Relaxed structures: ZnS

A uniaxial stress strained ZnS along [110]. Positive strain is tensile. The atoms and the rest of the lattice relaxed, so that the only stress is the imposed one.

ZnS (F-43m), relaxed in PBE+D4+U (VASP):
{"group": "F-43m", "cell": {"a": 5.335}, "sites": [["S", "4c", 0.25, 0.25, 0.25], ["Zn", "4a", 0, 0, 0]]}

ZnS (F-43m), -1% uniaxial strain along [110], relaxed in PBEsol (Quantum ESPRESSO) (doubtful):
{"group": "Imm2", "cell": {"a": 3.746, "b": 3.784, "c": 5.386}, "sites": [["S", "2b", 0, 0.5, 0.249], ["Zn", "2a", 0, 0, 0.001]]}

ZnS (F-43m), -1% uniaxial strain along [110], relaxed in PBE+D4+U (VASP):
{"group": "Imm2", "cell": {"a": 3.734, "b": 3.771, "c": 5.368}, "sites": [["S", "2b", 0, 0.5, 0.2491], ["Zn", "2a", 0, 0, 0.0009]]}

ZnS (F-43m), -1% uniaxial strain along [110], relaxed in r2SCAN (VASP):
{"group": "Imm2", "cell": {"a": 3.771, "b": 3.808, "c": 5.421}, "sites": [["S", "2b", 0, 0.5, 0.2491], ["Zn", "2a", 0, 0, 0.0009]]}

ZnS (F-43m), -1% uniaxial strain along [110], relaxed in PBE+D3 (SIESTA):
{"group": "Imm2", "cell": {"a": 3.76, "b": 3.797, "c": 5.41}, "sites": [["S", "2b", 0, 0.5, 0.2489], ["Zn", "2a", 0, 0, 0.0011]]}

ZnS (F-43m), +1% uniaxial strain along [110], relaxed in PBEsol (Quantum ESPRESSO) (doubtful):
{"group": "Imm2", "cell": {"a": 3.785, "b": 3.821, "c": 5.319}, "sites": [["S", "2b", 0, 0.5, 0.2491], ["Zn", "2a", 0, 0, 0.0009]]}

ZnS (F-43m), +1% uniaxial strain along [110], relaxed in PBE+D4+U (VASP):
{"group": "Imm2", "cell": {"a": 3.774, "b": 3.81, "c": 5.301}, "sites": [["S", "2b", 0, 0.5, 0.7509], ["Zn", "2a", 0, 0, 0.9991]]}

ZnS (F-43m), +1% uniaxial strain along [110], relaxed in PBE+D3 (SIESTA):
{"group": "Imm2", "cell": {"a": 3.798, "b": 3.836, "c": 5.334}, "sites": [["S", "2b", 0, 0.5, 0.2489], ["Zn", "2a", 0, 0, 0.0011]]}

ZnS (F-43m), +2% uniaxial strain along [110], relaxed in PBEsol (Quantum ESPRESSO) (doubtful):
{"group": "Imm2", "cell": {"a": 3.787, "b": 3.859, "c": 5.285}, "sites": [["S", "2b", 0, 0.5, 0.7518], ["Zn", "2a", 0, 0, 0.9982]]}

ZnS (F-43m), +2% uniaxial strain along [110], relaxed in PBE+D4+U (VASP):
{"group": "Imm2", "cell": {"a": 3.775, "b": 3.848, "c": 5.266}, "sites": [["S", "2b", 0, 0.5, 0.2483], ["Zn", "2a", 0, 0, 0.0017]]}

ZnS (F-43m), +2% uniaxial strain along [110], relaxed in PBE+D3 (SIESTA):
{"group": "Imm2", "cell": {"a": 3.801, "b": 3.874, "c": 5.292}, "sites": [["S", "2b", 0, 0.5, 0.7521], ["Zn", "2a", 0, 0, 0.9979]]}

ZnS (F-43m), +2% uniaxial strain along [110], other dimensions held, relaxed in PBEsol (Quantum ESPRESSO) (doubtful):
{"group": "Imm2", "cell": {"a": 3.784, "b": 3.859, "c": 5.351}, "sites": [["S", "2b", 0, 0.5, 0.7518], ["Zn", "2a", 0, 0, 0.9982]]}

ZnS (F-43m), +2% uniaxial strain along [110], other dimensions held, relaxed in PBE+D4+U (VASP):
{"group": "Imm2", "cell": {"a": 3.772, "b": 3.848, "c": 5.335}, "sites": [["S", "2b", 0, 0.5, 0.7517], ["Zn", "2a", 0, 0, 0.9983]]}

ZnS (F-43m), +2% uniaxial strain along [110], other dimensions held, relaxed in r2SCAN (VASP):
{"group": "Imm2", "cell": {"a": 3.809, "b": 3.885, "c": 5.387}, "sites": [["S", "2b", 0, 0.5, 0.2483], ["Zn", "2a", 0, 0, 0.0017]]}

ZnS (F-43m), +2% uniaxial strain along [110], other dimensions held, relaxed in PBE+D3 (SIESTA):
{"group": "Imm2", "cell": {"a": 3.798, "b": 3.874, "c": 5.371}, "sites": [["S", "2b", 0, 0.5, 0.248], ["Zn", "2a", 0, 0, 0.002]]}
